Relaxed structures: MoCo2

The outermost plane of Co on both faces of a (001) film of MoCo2 was replaced by Al, Ni or Ru. The film has 12 atoms in its cell. They relaxed, at the in-plane lattice that an earlier step gave it.

A (001) film of MoCo2, about 8 Å thick ({0001} on the underlying hexagonal axes), spin-polarized, relaxed in PBEsol:
12
Lattice="6.732 -0.0007 0 -0.4976 2.5407 0 0 0 19.1227" pbc="T T F"
Co 5.673 1.111 6.499
Mo 1.409 0.276 6.581
Co 3.381 1.981 6.55
Co 2.856 0.559 8.518
Co 0.467 1.411 8.541
Mo 4.786 2.256 8.512
Mo 1.449 0.284 10.61
Co 5.767 1.129 10.582
Co 3.379 1.981 10.605
Mo 4.826 2.264 12.541
Co 2.854 0.559 12.572
Co 0.561 1.429 12.624

A (001) film of MoCo2, about 8 Å thick ({0001} on the underlying hexagonal axes), with Al for the outermost Co, spin-polarized, relaxed in PBEsol:
12
Lattice="6.732 -0.0007 0 -0.4976 2.5407 0 0 0 19.1253" pbc="T T F"
Al 5.358 1.049 5.706
Al 2.909 1.889 6.378
Mo 0.941 0.184 6.633
Mo 4.829 2.265 8.336
Co 2.831 0.554 8.604
Co 0.511 1.419 8.713
Co 5.723 1.121 10.412
Co 3.404 1.986 10.522
Mo 1.405 0.275 10.789
Mo 5.293 2.356 12.492
Al 3.325 0.651 12.748
Al 0.876 1.491 13.419

A (001) film of MoCo2, about 8 Å thick ({0001} on the underlying hexagonal axes), with Ni for the outermost Co, spin-polarized, relaxed in PBEsol:
12
Lattice="6.732 -0.0007 0 -0.4976 2.5407 0 0 0 19.1253" pbc="T T F"
Ni 5.706 1.117 6.477
Ni 3.362 1.977 6.523
Mo 1.428 0.28 6.591
Co 2.845 0.557 8.53
Co 0.442 1.406 8.547
Mo 4.773 2.254 8.547
Mo 1.461 0.286 10.578
Co 5.792 1.134 10.579
Co 3.39 1.983 10.595
Mo 4.807 2.26 12.535
Ni 2.873 0.563 12.602
Ni 0.528 1.423 12.648

A (001) film of MoCo2, about 8 Å thick ({0001} on the underlying hexagonal axes), with Ru for the outermost Co, relaxed in PBEsol:
12
Lattice="6.732 -0.0007 0 -0.4976 2.5407 0 0 0 19.1253" pbc="T T F"
Ru 5.727 1.122 6.268
Ru 3.326 1.971 6.434
Mo 1.386 0.271 6.589
Co 2.869 0.562 8.541
Mo 4.797 2.259 8.479
Co 0.491 1.415 8.554
Mo 1.437 0.281 10.646
Co 5.743 1.125 10.572
Co 3.365 1.978 10.585
Mo 4.849 2.269 12.536
Ru 2.908 0.57 12.692
Ru 0.508 1.418 12.858
